Crystal record: CdSnSi2O6 (R-3)

This crystal was modelled from MgSnSi2O6 (R3; itself made from MgSiO3 by substitution) by rearranging the Mg and Sn atoms into a pattern of space group R3, then replacing Mg by Cd.

Method
The geometry is from r2SCAN+rVV10 (VASP, 520 eV cutoff) under symmetry constraints. Single-point runs followed with the hybrid HSE06 (VASP) and the hybrid r2SCANh (VASP). Values from rev-vdW-DF2 (VASP) follow a separate relaxation.

Computing times, on virtual CPUs of a shared AMD EPYC server
Method | k-points | One run
r2SCAN+rVV10 (VASP) | 7×7×7 | 8 min on 16 CPUs
rev-vdW-DF2 (VASP) | 7×7×7 | 3.1 min on 16 CPUs
r2SCANh (VASP) | 3×3×3 | 15 min on 16 CPUs
HSE06 (VASP) | 3×3×3 | 15 min on 16 CPUs
One run is the wall time to compute the 20-atom cell from scratch, at fixed geometry with those k-points, plus any analysis of its bands, orbitals and charges, which differs between methods. Semilocal runs correct the energies, forces and stresses of r2SCANh (VASP) and HSE06 (VASP) for a coarse k-mesh, and a single run's time leaves them out.

r2SCANh is a global hybrid on r2SCAN. The HSE06 k-mesh is coarse, which can put its gap about 0.1 eV off.

Properties
Band gap (eV): r2SCAN+rVV10 gives 1.58, HSE06 gives 2.32, rev-vdW-DF2 gives 1.28, r2SCANh gives 2.25
Formation energy (eV/atom): r2SCAN+rVV10 gives −2.238, rev-vdW-DF2 gives −2.150
Volume per atom (Å³): r2SCAN+rVV10 gives 12.18, rev-vdW-DF2 gives 12.39
Harmonic-mean electron mass (m_e): r2SCAN+rVV10 gives 1.019, HSE06 gives 1.008, rev-vdW-DF2 gives 1.025
Harmonic-mean hole mass (m_e): r2SCAN+rVV10 gives 0.85, HSE06 gives 0.73, rev-vdW-DF2 gives 0.76

In r2SCAN+rVV10 the gap is indirect; the valence edge is mainly O p and Sn s.

Structure
{"space_group": "R-3 (No. 148, hexagonal axes)", "abc_angstrom": [4.8, 4.8, 36.606], "angles": [90, 90, 120], "sites": [["O", "18f", 0.3953, 0.0004, 0.0272], ["O", "18f", 0.3341, 0.0425, 0.1932], ["Cd", "6c", 0, 0, 0.052], ["Sn", "6c", 0, 0, 0.4409], ["Si", "6c", 0, 0, 0.1668], ["Si", "6c", 0, 0, 0.3332]]}

Cd has 3 O at 2.10 Å; Si has 6 O at 1.78 to 1.80 Å; Sn has 3 O at 2.16 Å.